Relaxed structures: MgO

Hydrostatic pressure was applied to MgO. The atoms and the lattice relaxed at each pressure.

MgO (Fm-3m), relaxed in PBE+D2 (ABINIT):
{"group": "Fm-3m", "cell": {"a": 4.199}, "sites": [["Mg", "4a", 0, 0, 0], ["O", "4b", 0, 0, 0.5]]}

MgO (Fm-3m), at 1.5 GPa, relaxed in PBEsol (Quantum ESPRESSO):
{"group": "Fm-3m", "cell": {"a": 4.203}, "sites": [["Mg", "4a", 0, 0, 0], ["O", "4b", 0, 0, 0.5]]}

MgO (Fm-3m), at 1.5 GPa, relaxed in PBE+D2 (ABINIT):
{"group": "Fm-3m", "cell": {"a": 4.187}, "sites": [["Mg", "4a", 0, 0, 0], ["O", "4b", 0, 0, 0.5]]}

MgO (Fm-3m), at 1.5 GPa, relaxed in LAK (VASP):
{"group": "Fm-3m", "cell": {"a": 4.19}, "sites": [["Mg", "4a", 0, 0, 0], ["O", "4b", 0, 0, 0.5]]}

MgO (Fm-3m), at 3 GPa, relaxed in PBEsol (Quantum ESPRESSO):
{"group": "Fm-3m", "cell": {"a": 4.191}, "sites": [["Mg", "4a", 0, 0, 0], ["O", "4b", 0, 0, 0.5]]}

MgO (Fm-3m), at 3 GPa, relaxed in PBE+D2 (ABINIT):
{"group": "Fm-3m", "cell": {"a": 4.176}, "sites": [["Mg", "4a", 0, 0, 0], ["O", "4b", 0, 0, 0.5]]}

MgO (Fm-3m), at 3 GPa, relaxed in LAK (VASP):
{"group": "Fm-3m", "cell": {"a": 4.179}, "sites": [["Mg", "4a", 0, 0, 0], ["O", "4b", 0, 0, 0.5]]}

MgO (Fm-3m), at 4.5 GPa, relaxed in PBEsol (Quantum ESPRESSO):
{"group": "Fm-3m", "cell": {"a": 4.179}, "sites": [["Mg", "4a", 0, 0, 0], ["O", "4b", 0, 0, 0.5]]}

MgO (Fm-3m), at 4.5 GPa, relaxed in PBE+D2 (ABINIT):
{"group": "Fm-3m", "cell": {"a": 4.165}, "sites": [["Mg", "4a", 0, 0, 0], ["O", "4b", 0, 0, 0.5]]}

MgO (Fm-3m), at 4.5 GPa, relaxed in LAK (VASP):
{"group": "Fm-3m", "cell": {"a": 4.168}, "sites": [["Mg", "4a", 0, 0, 0], ["O", "4b", 0, 0, 0.5]]}
